Relaxed structures: Hf2ZrC3

In Hf2ZrC3, every Zr atom was replaced by Ti or Ta. Each began in the structure of Hf2ZrC3, and the atoms and the lattice relaxed within its symmetry.

Hf2TaC3 (Immm), relaxed in PBEsol (VASP):
{"group": "Immm", "cell": {"a": 3.212, "b": 4.541, "c": 9.648}, "sites": [["C", "2d", 0, 0.5, 0], ["C", "4j", 0, 0.5, 0.3376], ["Hf", "4i", 0, 0, 0.3328], ["Ta", "2a", 0, 0, 0]]}

Hf2TiC3 (Immm), held on the lattice of Hf2ZrC3, relaxed in PBEsol (VASP):
{"group": "Immm", "cell": {"a": 3.272, "b": 4.627, "c": 9.817}, "sites": [["C", "2d", 0, 0.5, 0], ["C", "4j", 0, 0.5, 0.3381], ["Hf", "4i", 0, 0, 0.3341], ["Ti", "2a", 0, 0, 0]]}
